Tetragonal BaAgSn6 from first principles

BaAgSn6 was built from BaAgGa6 (P4/mmm) by replacing Ga by Zn, then replacing Zn by Sn.

We optimised the atoms and lattice with plane-wave r2SCAN in VASP, keeping the symmetry. For comparison we relaxed it with PBEsol (VASP), the machine-learned potential PET-OMAD-S and SOGGA (VASP).

Computing times, on virtual CPUs of a shared Intel Xeon server
Method | k-points | One run
r2SCAN (VASP) | 9×9×5 | not given
r2SCAN (GPAW) | 9×9×5 | 3.7 min on 8 CPUs
PBEsol (VASP) | 9×9×5 | not given
SOGGA (VASP) | 9×9×5 | not given
MS2 (VASP) | 9×9×5 | not given
HSE06 (VASP) | 8×8×4 | not given
HSEsol (VASP) | 8×8×4 | not given
PET-OMAD-S | n/a | under 1 s on 1 CPU
One run is the wall time to compute the 8-atom cell from scratch, at fixed geometry with those k-points, plus any analysis of its bands, orbitals and charges, which differs between methods. HSE06 (VASP) takes its exact exchange from every second k-point along each axis. HSEsol (VASP) takes its exact exchange from every second k-point along each axis.

SOGGA is a GGA for solids, which keeps the gradient expansion to second order. The density of states is a broadened average over interpolated bands, and can be 20% or more from the value at the Fermi level itself.

The crystal is tetragonal (P4/mmm). Its primitive cell in fractional coordinates:
a, b, c = 4.841, 4.841, 10.4 Å; α, β, γ = 90°, 90°, 90°
Sn 0.5 0.5 0.1523
Sn 0.5 0.5 0.8477
Sn 0 0.5 0.3343
Sn 0 0.5 0.6657
Sn 0.5 0 0.3343
Sn 0.5 0 0.6657
Ag 0 0 0.5
Ba 0 0 0

At 0 K, PET-OMAD-S finds a vibration that is very soft or unstable.

Property | Method and value
Formation energy (eV/atom) | r2SCAN gives −0.140, PBEsol gives −0.227, PET-OMAD-S gives −0.221, SOGGA gives −0.256
Volume per atom (Å³) | r2SCAN gives 30.46, PBEsol gives 29.38, PET-OMAD-S gives 29.25, SOGGA gives 28.87
Bulk modulus (GPa) | PET-OMAD-S gives 43
Density of states at E_F (states/eV per atom) | r2SCAN gives 0.39, PBEsol gives 0.44, SOGGA gives 0.44

It has no band gap in r2SCAN, and the states at the Fermi level are mainly Sn p and Sn s. It has none in HSE06 or HSEsol either.